Magnetic moments of MgCoCr4O8 (F-43m)

The starting structure is that of MgFeCr4O8 (F-43m), with Fe replaced by Co.

Method
VASP relaxed the atoms and the lattice in PBE+U, with PBE PAW potentials (O, Mg, Cr_pv, Co), a 520 eV cutoff, Gaussian smearing of 0.05 eV, U = 3.7 eV on Cr d, U = 3.32 eV on Co d and 5×5×5 k-points along the computed cell's own vectors. r2SCAN was run once at that geometry, with no U, from the same starting spins. Its potential for Cr has the 3p shell in the core. The spins are collinear and spin–orbit coupling is left out, so no moment has an orbital part. An atom's moment is the part within a sphere round it, so the atoms' moments needn't add up to the cell's. In a test, such moments on V to Ni lay typically 0.2 to 0.4 μB from measured ordered moments. In a test, a search of spin orders like the one below ended with antiparallel spins for three in four known antiferromagnets, and with parallel ones for seven in eight ferromagnets.

Computing times, on virtual CPUs of a shared server
Method | k-points | Work | Runs | Total CPU time
PBE+U (VASP) | 5×5×5 | 1 cell of 14 atoms, relaxed | 6 | 20 min
r2SCAN (VASP) | 5×5×5 | 1 cell of 14 atoms, fixed geometry | 1 | 6.7 min
A total includes any relaxation, mostly from another method's geometry, and further runs for band edges, spin states, other properties or references, whose cells and meshes can differ.

The PBE+U formation energy is against the pure elements, each relaxed by the same method but with no U on Cr or Co. It includes the fitted corrections of Wang et al. (2021) that the Materials Project uses: −0.687 eV for each O, −1.999 eV for each Cr and −1.638 eV for each Co. In a test on known compounds, such values lay typically 0.05 eV per atom from measured enthalpies, and over 0.18 in one case of ten. It doesn't show whether the crystal is stable against other compounds.

Results
Property | Method and value
Net spin moment of the 14-atom cell | PBE+U gives 9.00 μB, r2SCAN gives 9.00 μB
Formation energy | PBE+U gives −2.383 eV/atom
Volume | PBE+U gives 10.87 Å³ per atom

In PBE+U the state given has antiparallel spins that don't cancel, and a gap at the computed k-points. Its spins started with sizes of 4 μB on Cr and 4 μB on Co. The crystal was first relaxed from a start with parallel spins, and two other patterns of signs were then tried at that geometry. The lower lay 21 meV per atom of Co or Cr below the first state, so it was relaxed in its turn and is the one given. The first had parallel spins, with a net moment of 15.00 μB for this cell. An order that wasn't tried may lie lower. The relaxation kept the symmetry of the atoms and their starting spins. Any distortions of under 0.02 Å were then averaged out.

Structure
The crystal is cubic, F-43m (No. 216), with a = 8.475 Å. These and the sites are of the conventional cell, and the computed one has 14 atoms.

Element | Site | Position | Spin moment in PBE+U (μB) | Spin moment in r2SCAN (μB)
O | 16e | 0.1360, 0.1360, 0.8640 | −0.03 | 0.00
O | 16e | 0.1138, 0.1138, 0.3862 | −0.07 | −0.06
Mg | 4a | 0, 0, 0 | 0.01 | 0.01
Cr | 16e | 0.1253, 0.1253, 0.6253 | 2.96 | 2.90
Co | 4c | 1/4, 1/4, 1/4 | −2.67 | −2.59